Relaxed structures: CoNi3Si4

In CoNi3Si4, every Co atom was replaced by Ru or Pt. Each began in the structure of CoNi3Si4, and the atoms and the lattice relaxed within its symmetry.

RuNi3Si4 (R3), relaxed in PBE (GPAW):
{"group": "R3", "cell": {"a": 6.432, "c": 7.985}, "sites": [["Ni", "9b", 0.1057, 0.698, 0.55], ["Ru", "3a", 0, 0, 0.3557], ["Si", "3a", 0, 0, 0.6593], ["Si", "9b", 0.0348, 0.2658, 0.1116]]}
